Na2SrSnBr6 (R3)

This crystal was modelled from Na2CaSnBr6 (R3) by replacing Ca by Sr.

Method
We optimised the atoms and lattice with plane-wave r2SCAN in our DFT code, keeping the symmetry. We then ran the hybrid HSE06 (our DFT code) on the result. For comparison we relaxed it with PBEsol (our DFT code).

Computing times, on virtual CPUs of a shared AMD EPYC server
Method | k-points | One run
r2SCAN (our DFT code) | 5×5×5 | 1.9 min on 1 CPU
PBEsol (our DFT code) | 5×5×5 | 56 s on 1 CPU
HLE17 (VASP) | 5×5×5 | not given
r2SCAN+SOC (our DFT code) | 5×5×5 | 1.8 min on 2 CPUs
revM11 (VASP) | 3×3×3 | not given
HSE06 (our DFT code) | 3×3×3 | 47 s on 2 CPUs
One run is the wall time to compute the 10-atom cell from scratch, at fixed geometry with those k-points, plus any analysis of its bands, orbitals and charges, which differs between methods.

The formation energy's elemental references include the Br2 molecule.

Structure
The crystal is trigonal (R3). Its primitive cell in extended XYZ format, in Å:
10
Lattice="3.7721 2.1778 6.7434 -3.7721 2.1778 6.7434 0 -4.3556 6.7434" pbc="T T T"
Na 0 0 0.016
Na 0 0 10.073
Sr 0 0 6.103
Br 1.062 2.35 11.467
Br 1.504 -2.095 11.467
Br -2.566 -0.255 11.467
Br -1.104 -2.034 8.135
Br -1.21 1.973 8.135
Br 2.314 0.061 8.135
Sn 0 0 16.275

Na has 6 Br at 2.92 to 3.05 Å; Sr has 6 Br at 3.05 to 3.08 Å; Sn has 6 Br at 2.98 to 3.01 Å.

Properties
Band gap (eV): r2SCAN gives 3.78, HSE06 gives 4.24, PBEsol gives 3.36
Formation energy (eV/atom): r2SCAN gives −1.782, PBEsol gives −1.608
Volume per atom (Å³): r2SCAN gives 33.24, PBEsol gives 32.53
Mean static permittivity: r2SCAN gives 10.3, PBEsol gives 9.7
Bulk modulus (GPa): PBEsol gives 20
Harmonic-mean electron mass (m_e): r2SCAN gives 1.256, PBEsol gives 1.196

In r2SCAN the gap is direct; the valence edge is mainly Br p and Sn s. revM11 typically makes a semiconductor's gap 4.3 eV too wide. The hybrid revM11 in the program VASP disagrees on the band gap, giving 8.65 eV.

Stability
At 0 K, r2SCAN finds no imaginary vibration at the zone centre.